Relaxed structures: Cu2SnTe3

Hydrostatic pressure was applied to Cu2SnTe3. The atoms and the lattice relaxed at each pressure.

Cu2SnTe3 (Imm2), relaxed in r2SCAN+D3(BJ):
{"group": "Imm2", "cell": {"a": 4.333, "b": 12.901, "c": 6.042}, "sites": [["Cu", "4d", 0, 0.3299, 0.9995], ["Sn", "2a", 0, 0, 0.9726], ["Te", "2b", 0, 0.5, 0.7788], ["Te", "4d", 0, 0.18, 0.7221]]}

Cu2SnTe3 (Imm2), relaxed in HSE12s:
{"group": "Imm2", "cell": {"a": 4.383, "b": 13.049, "c": 6.127}, "sites": [["Cu", "4d", 0, 0.33, 0.9991], ["Sn", "2a", 0, 0, 0.0292], ["Te", "2b", 0, 0.5, 0.2343], ["Te", "4d", 0, 0.1761, 0.2718]]}

Cu2SnTe3 (Imm2), at 1 GPa, relaxed in r2SCAN:
{"group": "Imm2", "cell": {"a": 4.335, "b": 12.906, "c": 6.043}, "sites": [["Cu", "4d", 0, 0.3298, 0.0005], ["Sn", "2a", 0, 0, 0.0273], ["Te", "2b", 0, 0.5, 0.221], ["Te", "4d", 0, 0.18, 0.278]]}

Cu2SnTe3 (Imm2), at 1 GPa, relaxed in PBEsol:
{"group": "Imm2", "cell": {"a": 4.301, "b": 12.807, "c": 5.984}, "sites": [["Cu", "4d", 0, 0.3299, 0.9997], ["Sn", "2a", 0, 0, 0.9727], ["Te", "2b", 0, 0.5, 0.7831], ["Te", "4d", 0, 0.1817, 0.7197]]}

Cu2SnTe3 (Imm2), at 1 GPa, relaxed in r2SCAN+D3(BJ):
{"group": "Imm2", "cell": {"a": 4.307, "b": 12.828, "c": 6.006}, "sites": [["Cu", "4d", 0, 0.3301, 0.9998], ["Sn", "2a", 0, 0, 0.9722], ["Te", "2b", 0, 0.5, 0.7792], ["Te", "4d", 0, 0.1804, 0.7219]]}

Cu2SnTe3 (Imm2), at 1 GPa, relaxed in HSE06:
{"group": "Imm2", "cell": {"a": 4.348, "b": 12.937, "c": 6.065}, "sites": [["Cu", "4d", 0, 0.3302, 0.9993], ["Sn", "2a", 0, 0, 0.0289], ["Te", "2b", 0, 0.5, 0.2295], ["Te", "4d", 0, 0.1777, 0.2741]]}

Cu2SnTe3 (Imm2), at 1 GPa, relaxed in HSE12s:
{"group": "Imm2", "cell": {"a": 4.355, "b": 12.959, "c": 6.083}, "sites": [["Cu", "4d", 0, 0.3301, 0.0008], ["Sn", "2a", 0, 0, 0.9709], ["Te", "2b", 0, 0.5, 0.7672], ["Te", "4d", 0, 0.1766, 0.7274]]}

Cu2SnTe3 (Imm2), at 2 GPa, relaxed in r2SCAN:
{"group": "Imm2", "cell": {"a": 4.311, "b": 12.836, "c": 6.006}, "sites": [["Cu", "4d", 0, 0.33, 0.0004], ["Sn", "2a", 0, 0, 0.0276], ["Te", "2b", 0, 0.5, 0.2206], ["Te", "4d", 0, 0.1803, 0.2782]]}

Cu2SnTe3 (Imm2), at 2 GPa, relaxed in PBEsol:
{"group": "Imm2", "cell": {"a": 4.28, "b": 12.737, "c": 5.95}, "sites": [["Cu", "4d", 0, 0.3301, 0.9999], ["Sn", "2a", 0, 0, 0.0277], ["Te", "2b", 0, 0.5, 0.2168], ["Te", "4d", 0, 0.1819, 0.2805]]}

Cu2SnTe3 (Imm2), at 2 GPa, relaxed in r2SCAN+D3(BJ):
{"group": "Imm2", "cell": {"a": 4.285, "b": 12.762, "c": 5.971}, "sites": [["Cu", "4d", 0, 0.3301, 0.0001], ["Sn", "2a", 0, 0, 0.028], ["Te", "2b", 0, 0.5, 0.2204], ["Te", "4d", 0, 0.1806, 0.2784]]}

Cu2SnTe3 (Imm2), at 2 GPa, relaxed in HSE06:
{"group": "Imm2", "cell": {"a": 4.323, "b": 12.861, "c": 6.025}, "sites": [["Cu", "4d", 0, 0.3303, 0.0007], ["Sn", "2a", 0, 0, 0.9711], ["Te", "2b", 0, 0.5, 0.7714], ["Te", "4d", 0, 0.1781, 0.7254]]}

Cu2SnTe3 (Imm2), at 2 GPa, relaxed in HSE12s:
{"group": "Imm2", "cell": {"a": 4.33, "b": 12.882, "c": 6.04}, "sites": [["Cu", "4d", 0, 0.3303, 0.9992], ["Sn", "2a", 0, 0, 0.029], ["Te", "2b", 0, 0.5, 0.2316], ["Te", "4d", 0, 0.177, 0.2732]]}

Cu2SnTe3 (Imm2), at 3 GPa, relaxed in r2SCAN:
{"group": "Imm2", "cell": {"a": 4.288, "b": 12.77, "c": 5.973}, "sites": [["Cu", "4d", 0, 0.3301, 0.9998], ["Sn", "2a", 0, 0, 0.9722], ["Te", "2b", 0, 0.5, 0.7798], ["Te", "4d", 0, 0.1805, 0.7216]]}

Cu2SnTe3 (Imm2), at 3 GPa, relaxed in PBEsol:
{"group": "Imm2", "cell": {"a": 4.26, "b": 12.674, "c": 5.917}, "sites": [["Cu", "4d", 0, 0.3302, 0.9996], ["Sn", "2a", 0, 0, 0.0281], ["Te", "2b", 0, 0.5, 0.2168], ["Te", "4d", 0, 0.1822, 0.2806]]}

Cu2SnTe3 (Imm2), at 3 GPa, relaxed in r2SCAN+D3(BJ):
{"group": "Imm2", "cell": {"a": 4.264, "b": 12.699, "c": 5.94}, "sites": [["Cu", "4d", 0, 0.3303, 0.9999], ["Sn", "2a", 0, 0, 0.0283], ["Te", "2b", 0, 0.5, 0.2201], ["Te", "4d", 0, 0.1809, 0.2786]]}

Cu2SnTe3 (Imm2), at 3 GPa, relaxed in HSE06:
{"group": "Imm2", "cell": {"a": 4.3, "b": 12.791, "c": 5.989}, "sites": [["Cu", "4d", 0, 0.3305, 0.9992], ["Sn", "2a", 0, 0, 0.029], ["Te", "2b", 0, 0.5, 0.2277], ["Te", "4d", 0, 0.1785, 0.275]]}

Cu2SnTe3 (Imm2), at 3 GPa, relaxed in HSE12s:
{"group": "Imm2", "cell": {"a": 4.305, "b": 12.807, "c": 6.005}, "sites": [["Cu", "4d", 0, 0.3304, 0.9992], ["Sn", "2a", 0, 0, 0.029], ["Te", "2b", 0, 0.5, 0.2307], ["Te", "4d", 0, 0.1775, 0.2736]]}
